Computed properties of Sr2FeZnO6 (Fm-3m)

This crystal was modelled from Sr2RuZnO6 (C2/m) by replacing Ru by Fe.

Method
Structure relaxed by r2SCAN in the program VASP. Relaxed separately: the machine-learned potential CHGNet 0.3.0.

Computing times, on virtual CPUs of a shared Intel Xeon server
Method | k-points | One run
r2SCAN (VASP) | 8×8×8 | not given
HSE06 (VASP) | 4×4×4 | not given
CHGNet 0.3.0 | n/a | under 1 s on 1 CPU
PBEsol+DMFT (w2dynamics) | 8×8×8 | 6 min on 8 CPUs
One run is the wall time to compute the 10-atom cell from scratch, at fixed geometry with those k-points, plus any analysis of its bands, orbitals and charges, which differs between methods. DMFT's k-points and times are for primitive cells, which can have fewer atoms, and one run covers its bands and all the iterations of its loop.

The density of states is a broadened average over interpolated bands, and can be 20% or more from the value at the Fermi level itself. Bulk Sr2FeZnO6 was computed with parallel spins. At its relaxed geometry under PBEsol, one antiparallel start ends about 30 meV per magnetic atom higher, and no other order was tried. A review of the runs doubts the volume per atom from CHGNet 0.3.0, as the cell's symmetry or starting geometry may have kept it from a lower structure.

Structure
The crystal is cubic, Fm-3m (No. 225), with a = 7.752 Å. Its sites are O 24e (0, 0, 0.262); Zn 4a (0, 0, 0); Sr 8c (1/4, 1/4, 1/4); Fe 4b (0, 0, 1/2).

Properties
Property | r2SCAN | CHGNet 0.3.0
Formation energy (eV/atom) | −2.084 | n/a
Spin moment per atom (μB) | 0.40 | n/a
Volume per atom (Å³) | 11.65 | 12.17
Bulk modulus (GPa) | n/a | 115
Density of states at E_F (states/eV per atom) | 0.42 | n/a

It has no band gap in r2SCAN, and the states at the Fermi level are mainly O p. Dynamical mean-field theory (PBEsol+DMFT in w2dynamics; U = 7.2 eV and J = 0.82 eV on Fe d; a static U of 8 eV on O p) describes the paramagnet at 600 K. Such results depend on U and J, and some true Mott insulators stay metals. The paramagnet is a metal whose carriers scatter off the localised d electrons of Fe, so no mass enhancement is given. It has unscreened d moments of up to 2.9 μB.

Stability
At 0 K, CHGNet 0.3.0 finds it unstable, with imaginary vibration at the zone centre (down to 117i cm⁻¹).